Relaxed structures: MgCdSnS3

Biaxial strain was applied to MgCdSnS3 in the (11-20) plane. Positive strain is tensile. The atoms and the rest of the lattice relaxed, so that the only stress is the imposed one.

MgCdSnS3 (P3m1), relaxed in HSE06 (our DFT code):
{"group": "P3m1", "cell": {"a": 3.881, "c": 9.604}, "sites": [["Cd", "1b", "1/3", "2/3", 0.0118], ["Mg", "1a", 0, 0, 0.3262], ["S", "1a", 0, 0, 0.8495], ["S", "1b", "1/3", "2/3", 0.4729], ["S", "1c", "2/3", "1/3", 0.1756], ["Sn", "1c", "2/3", "1/3", 0.664]]}

MgCdSnS3 (P3m1), relaxed in r2SCAN+D3(BJ) (our DFT code):
{"group": "P3m1", "cell": {"a": 3.857, "c": 9.572}, "sites": [["Cd", "1b", "1/3", "2/3", 0.0118], ["Mg", "1a", 0, 0, 0.3259], ["S", "1a", 0, 0, 0.8496], ["S", "1b", "1/3", "2/3", 0.4726], ["S", "1c", "2/3", "1/3", 0.1758], ["Sn", "1c", "2/3", "1/3", 0.6642]]}

MgCdSnS3 (P3m1), relaxed in r2SCAN-L (VASP):
{"group": "P3m1", "cell": {"a": 3.872, "c": 9.64}, "sites": [["Cd", "1b", "1/3", "2/3", 0.0127], ["Mg", "1a", 0, 0, 0.327], ["S", "1a", 0, 0, 0.8492], ["S", "1b", "1/3", "2/3", 0.47], ["S", "1c", "2/3", "1/3", 0.1774], ["Sn", "1c", "2/3", "1/3", 0.6636]]}

MgCdSnS3 (P3m1), relaxed in LDA (CP2K):
{"group": "P3m1", "cell": {"a": 3.846, "c": 9.427}, "sites": [["Cd", "1b", "1/3", "2/3", 0.0105], ["Mg", "1a", 0, 0, 0.3264], ["S", "1a", 0, 0, 0.8483], ["S", "1b", "1/3", "2/3", 0.4758], ["S", "1c", "2/3", "1/3", 0.1739], ["Sn", "1c", "2/3", "1/3", 0.6651]]}

MgCdSnS3 (P3m1), -0.5% biaxial strain in the (11-20) plane, relaxed in HSE06 (our DFT code):
{"group": "Cm", "cell": {"a": 6.688, "b": 3.898, "c": 9.556, "beta": 90.0}, "sites": [["Cd", "2a", 0.0006, 0, 0.0117], ["Mg", "2a", 0.1662, 0.5, 0.3261], ["S", "2a", 0.1676, 0.5, 0.8495], ["S", "2a", 0.3334, 0, 0.1757], ["S", "2a", 0.4991, 0.5, 0.473], ["Sn", "2a", 0.333, 0, 0.6639]]}

MgCdSnS3 (P3m1), -0.5% biaxial strain in the (11-20) plane, relaxed in PBEsol (our DFT code):
{"group": "Cm", "cell": {"a": 6.641, "b": 3.871, "c": 9.463, "beta": 90.0}, "sites": [["Cd", "2a", 0.0005, 0, 0.0112], ["Mg", "2a", 0.1663, 0.5, 0.3258], ["S", "2a", 0.1675, 0.5, 0.8499], ["S", "2a", 0.3333, 0, 0.1744], ["S", "2a", 0.4993, 0.5, 0.4738], ["Sn", "2a", 0.3331, 0, 0.6648]]}

MgCdSnS3 (P3m1), -0.5% biaxial strain in the (11-20) plane, relaxed in r2SCAN (our DFT code):
{"group": "Cm", "cell": {"a": 6.688, "b": 3.898, "c": 9.578, "beta": 90.0}, "sites": [["Cd", "2a", 0.0006, 0, 0.0116], ["Mg", "2a", 0.1662, 0.5, 0.326], ["S", "2a", 0.1675, 0.5, 0.8496], ["S", "2a", 0.3334, 0, 0.1756], ["S", "2a", 0.4992, 0.5, 0.4729], ["Sn", "2a", 0.333, 0, 0.6643]]}

MgCdSnS3 (P3m1), -0.5% biaxial strain in the (11-20) plane, relaxed in r2SCAN+D3(BJ) (our DFT code):
{"group": "Cm", "cell": {"a": 6.647, "b": 3.874, "c": 9.524, "beta": 90.0}, "sites": [["Cd", "2a", 0.0006, 0, 0.0117], ["Mg", "2a", 0.1662, 0.5, 0.3259], ["S", "2a", 0.1675, 0.5, 0.8496], ["S", "2a", 0.3334, 0, 0.1759], ["S", "2a", 0.4992, 0.5, 0.4727], ["Sn", "2a", 0.333, 0, 0.6641]]}

MgCdSnS3 (P3m1), -0.5% biaxial strain in the (11-20) plane, relaxed in r2SCAN-L (VASP):
{"group": "Cm", "cell": {"a": 6.673, "b": 3.89, "c": 9.591, "beta": 90.0}, "sites": [["Cd", "2a", 0.0008, 0, 0.0125], ["Mg", "2a", 0.1656, 0.5, 0.3271], ["S", "2a", 0.1677, 0.5, 0.8491], ["S", "2a", 0.3335, 0, 0.1775], ["S", "2a", 0.4991, 0.5, 0.4702], ["Sn", "2a", 0.3333, 0, 0.6636]]}

MgCdSnS3 (P3m1), -0.5% biaxial strain in the (11-20) plane, relaxed in LDA (CP2K):
{"group": "Cm", "cell": {"a": 6.628, "b": 3.862, "c": 9.38, "beta": 90.0}, "sites": [["Cd", "2a", 0.0005, 0, 0.0104], ["Mg", "2a", 0.1662, 0.5, 0.3264], ["S", "2a", 0.1674, 0.5, 0.8482], ["S", "2a", 0.3333, 0, 0.1741], ["S", "2a", 0.4994, 0.5, 0.4759], ["Sn", "2a", 0.3331, 0, 0.665]]}

MgCdSnS3 (P3m1), +0.5% biaxial strain in the (11-20) plane, relaxed in HSE06 (our DFT code):
{"group": "Cm", "cell": {"a": 6.756, "b": 3.864, "c": 9.652, "beta": 90.0}, "sites": [["Cd", "2a", 0.0006, 0, 0.9881], ["Mg", "2a", 0.3328, 0, 0.6737], ["S", "2a", 0.1668, 0.5, 0.8246], ["S", "2a", 0.3343, 0, 0.1505], ["S", "2a", 0.4991, 0.5, 0.5271], ["Sn", "2a", 0.1663, 0.5, 0.336]]}

MgCdSnS3 (P3m1), +0.5% biaxial strain in the (11-20) plane, relaxed in PBEsol (our DFT code):
{"group": "Cm", "cell": {"a": 6.708, "b": 3.836, "c": 9.558, "beta": 90.0}, "sites": [["Cd", "2a", 0.0006, 0, 0.9887], ["Mg", "2a", 0.3329, 0, 0.674], ["S", "2a", 0.1667, 0.5, 0.8259], ["S", "2a", 0.3342, 0, 0.1501], ["S", "2a", 0.4993, 0.5, 0.5262], ["Sn", "2a", 0.1664, 0.5, 0.3351]]}

MgCdSnS3 (P3m1), +0.5% biaxial strain in the (11-20) plane, relaxed in r2SCAN (our DFT code):
{"group": "Cm", "cell": {"a": 6.755, "b": 3.864, "c": 9.674, "beta": 90.0}, "sites": [["Cd", "2a", 0.0006, 0, 0.9882], ["Mg", "2a", 0.3329, 0, 0.6738], ["S", "2a", 0.1668, 0.5, 0.8247], ["S", "2a", 0.3342, 0, 0.1504], ["S", "2a", 0.4991, 0.5, 0.5273], ["Sn", "2a", 0.1663, 0.5, 0.3355]]}

MgCdSnS3 (P3m1), +0.5% biaxial strain in the (11-20) plane, relaxed in r2SCAN+D3(BJ) (our DFT code):
{"group": "Cm", "cell": {"a": 6.714, "b": 3.84, "c": 9.62, "beta": 90.0}, "sites": [["Cd", "2a", 0.0006, 0, 0.9881], ["Mg", "2a", 0.3329, 0, 0.674], ["S", "2a", 0.1668, 0.5, 0.8244], ["S", "2a", 0.3342, 0, 0.1504], ["S", "2a", 0.4992, 0.5, 0.5274], ["Sn", "2a", 0.1664, 0.5, 0.3357]]}

MgCdSnS3 (P3m1), +0.5% biaxial strain in the (11-20) plane, relaxed in r2SCAN-L (VASP):
{"group": "Cm", "cell": {"a": 6.74, "b": 3.854, "c": 9.688, "beta": 90.0}, "sites": [["Cd", "2a", 0.0009, 0, 0.9871], ["Mg", "2a", 0.3317, 0, 0.673], ["S", "2a", 0.1669, 0.5, 0.8227], ["S", "2a", 0.3345, 0, 0.1508], ["S", "2a", 0.4989, 0.5, 0.5301], ["Sn", "2a", 0.1671, 0.5, 0.3363]]}

MgCdSnS3 (P3m1), +0.5% biaxial strain in the (11-20) plane, relaxed in LDA (CP2K):
{"group": "Cm", "cell": {"a": 6.695, "b": 3.83, "c": 9.474, "beta": 90.0}, "sites": [["Cd", "2a", 0.0006, 0, 0.9893], ["Mg", "2a", 0.3325, 0, 0.6725], ["S", "2a", 0.1667, 0.5, 0.8266], ["S", "2a", 0.3343, 0, 0.1523], ["S", "2a", 0.4993, 0.5, 0.5246], ["Sn", "2a", 0.1666, 0.5, 0.3348]]}

MgCdSnS3 (P3m1), +1% biaxial strain in the (11-20) plane, relaxed in HSE06 (our DFT code):
{"group": "Cm", "cell": {"a": 6.789, "b": 3.848, "c": 9.7, "beta": 90.0}, "sites": [["Cd", "2a", 0.0012, 0, 0.988], ["Mg", "2a", 0.3323, 0, 0.6736], ["S", "2a", 0.167, 0.5, 0.8247], ["S", "2a", 0.3353, 0, 0.1506], ["S", "2a", 0.4983, 0.5, 0.5272], ["Sn", "2a", 0.1659, 0.5, 0.3359]]}

MgCdSnS3 (P3m1), +1% biaxial strain in the (11-20) plane, relaxed in PBEsol (our DFT code):
{"group": "Cm", "cell": {"a": 6.741, "b": 3.82, "c": 9.605, "beta": 90.0}, "sites": [["Cd", "2a", 0.0011, 0, 0.9886], ["Mg", "2a", 0.3325, 0, 0.674], ["S", "2a", 0.1667, 0.5, 0.826], ["S", "2a", 0.3351, 0, 0.1501], ["S", "2a", 0.4985, 0.5, 0.5263], ["Sn", "2a", 0.1662, 0.5, 0.335]]}

MgCdSnS3 (P3m1), +1% biaxial strain in the (11-20) plane, relaxed in r2SCAN (our DFT code):
{"group": "Cm", "cell": {"a": 6.789, "b": 3.848, "c": 9.722, "beta": 90.0}, "sites": [["Cd", "2a", 0.0012, 0, 0.9881], ["Mg", "2a", 0.3323, 0, 0.6737], ["S", "2a", 0.167, 0.5, 0.8249], ["S", "2a", 0.3352, 0, 0.1505], ["S", "2a", 0.4983, 0.5, 0.5274], ["Sn", "2a", 0.166, 0.5, 0.3355]]}

MgCdSnS3 (P3m1), +1% biaxial strain in the (11-20) plane, relaxed in r2SCAN+D3(BJ) (our DFT code):
{"group": "Cm", "cell": {"a": 6.747, "b": 3.824, "c": 9.668, "beta": 90.0}, "sites": [["Cd", "2a", 0.0012, 0, 0.988], ["Mg", "2a", 0.3324, 0, 0.6739], ["S", "2a", 0.167, 0.5, 0.8245], ["S", "2a", 0.335, 0, 0.1504], ["S", "2a", 0.4984, 0.5, 0.5275], ["Sn", "2a", 0.166, 0.5, 0.3357]]}

MgCdSnS3 (P3m1), +1% biaxial strain in the (11-20) plane, relaxed in r2SCAN-L (VASP):
{"group": "Cm", "cell": {"a": 6.774, "b": 3.838, "c": 9.736, "beta": 90.0}, "sites": [["Cd", "2a", 0.0013, 0, 0.9867], ["Mg", "2a", 0.3313, 0, 0.6727], ["S", "2a", 0.1675, 0.5, 0.8231], ["S", "2a", 0.3351, 0, 0.151], ["S", "2a", 0.498, 0.5, 0.5304], ["Sn", "2a", 0.1669, 0.5, 0.3361]]}

MgCdSnS3 (P3m1), +1% biaxial strain in the (11-20) plane, relaxed in LDA (CP2K):
{"group": "Cm", "cell": {"a": 6.728, "b": 3.815, "c": 9.522, "beta": 90.0}, "sites": [["Cd", "2a", 0.0005, 0, 0.9891], ["Mg", "2a", 0.3332, 0, 0.6722], ["S", "2a", 0.1669, 0.5, 0.8268], ["S", "2a", 0.3346, 0, 0.1524], ["S", "2a", 0.4989, 0.5, 0.5248], ["Sn", "2a", 0.1659, 0.5, 0.3347]]}

MgCdSnS3 (P3m1), +1% biaxial strain in the (11-20) plane, other dimensions held, relaxed in HSE06 (our DFT code):
{"group": "Cm", "cell": {"a": 6.789, "b": 3.881, "c": 9.7, "beta": 90.0}, "sites": [["Cd", "2a", 0.0006, 0, 0.9881], ["Mg", "2a", 0.3328, 0, 0.6735], ["S", "2a", 0.1668, 0.5, 0.8249], ["S", "2a", 0.3344, 0, 0.1506], ["S", "2a", 0.4991, 0.5, 0.5271], ["Sn", "2a", 0.1663, 0.5, 0.3358]]}

MgCdSnS3 (P3m1), +1% biaxial strain in the (11-20) plane, other dimensions held, relaxed in PBEsol (our DFT code):
{"group": "Cm", "cell": {"a": 6.741, "b": 3.854, "c": 9.605, "beta": 90.0}, "sites": [["Cd", "2a", 0.0006, 0, 0.9888], ["Mg", "2a", 0.3329, 0, 0.6739], ["S", "2a", 0.1666, 0.5, 0.8262], ["S", "2a", 0.3343, 0, 0.1501], ["S", "2a", 0.4992, 0.5, 0.5261], ["Sn", "2a", 0.1664, 0.5, 0.3349]]}

MgCdSnS3 (P3m1), +1% biaxial strain in the (11-20) plane, other dimensions held, relaxed in r2SCAN (our DFT code):
{"group": "Cm", "cell": {"a": 6.789, "b": 3.881, "c": 9.722, "beta": 90.0}, "sites": [["Cd", "2a", 0.0006, 0, 0.9882], ["Mg", "2a", 0.3328, 0, 0.6736], ["S", "2a", 0.1669, 0.5, 0.8251], ["S", "2a", 0.3344, 0, 0.1505], ["S", "2a", 0.4991, 0.5, 0.5273], ["Sn", "2a", 0.1663, 0.5, 0.3354]]}

MgCdSnS3 (P3m1), +1% biaxial strain in the (11-20) plane, other dimensions held, relaxed in r2SCAN+D3(BJ) (our DFT code):
{"group": "Cm", "cell": {"a": 6.747, "b": 3.857, "c": 9.668, "beta": 90.0}, "sites": [["Cd", "2a", 0.0006, 0, 0.9881], ["Mg", "2a", 0.3328, 0, 0.6739], ["S", "2a", 0.1668, 0.5, 0.8247], ["S", "2a", 0.3343, 0, 0.1504], ["S", "2a", 0.4991, 0.5, 0.5274], ["Sn", "2a", 0.1663, 0.5, 0.3356]]}

MgCdSnS3 (P3m1), +1% biaxial strain in the (11-20) plane, other dimensions held, relaxed in r2SCAN-L (VASP):
{"group": "Cm", "cell": {"a": 6.774, "b": 3.872, "c": 9.736, "beta": 90.0}, "sites": [["Cd", "2a", 0.0006, 0, 0.9868], ["Mg", "2a", 0.3322, 0, 0.6726], ["S", "2a", 0.1671, 0.5, 0.8233], ["S", "2a", 0.3343, 0, 0.151], ["S", "2a", 0.4989, 0.5, 0.5304], ["Sn", "2a", 0.167, 0.5, 0.3359]]}

MgCdSnS3 (P3m1), +1% biaxial strain in the (11-20) plane, other dimensions held, relaxed in LDA (CP2K):
{"group": "Cm", "cell": {"a": 6.728, "b": 3.846, "c": 9.522, "beta": 90.0}, "sites": [["Cd", "2a", 0.0003, 0, 0.9892], ["Mg", "2a", 0.3331, 0, 0.6722], ["S", "2a", 0.1668, 0.5, 0.827], ["S", "2a", 0.3341, 0, 0.1524], ["S", "2a", 0.4994, 0.5, 0.5246], ["Sn", "2a", 0.1663, 0.5, 0.3346]]}
